Relaxed structures: SiO2

In SiO2, a fraction x of the Si atoms was replaced by Ge. Every composition used one cell of 12 atoms with 4 of these sites, and the atoms and the lattice relaxed.

Si3GeO8 (P-4m2), unstable to distortion according to a learned potential, relaxed in PBE (VASP):
{"group": "P-4m2", "cell": {"a": 5.359, "c": 7.617}, "sites": [["Ge", "1d", 0, 0, 0.5], ["O", "4j", 0, 0.2566, 0.6361], ["O", "4k", 0.2495, 0.5, 0.8806], ["Si", "1b", 0.5, 0.5, 0], ["Si", "2g", 0, 0.5, 0.7602]]}

SiGeO4 (I-4m2), relaxed in PBE (VASP):
{"group": "I-4m2", "cell": {"a": 5.462, "c": 7.723}, "sites": [["Ge", "2c", 0, 0.5, 0.25], ["O", "8i", 0, 0.2417, 0.3792], ["Si", "2b", 0, 0, 0.5]]}

SiGe3O8 (P-4m2), unstable to distortion according to a learned potential, relaxed in PBE (VASP):
{"group": "P-4m2", "cell": {"a": 5.55, "c": 7.877}, "sites": [["Ge", "1d", 0, 0, 0.5], ["Ge", "2g", 0, 0.5, 0.2396], ["O", "4j", 0, 0.249, 0.3689], ["O", "4k", 0.2586, 0.5, 0.116], ["Si", "1b", 0.5, 0.5, 0]]}
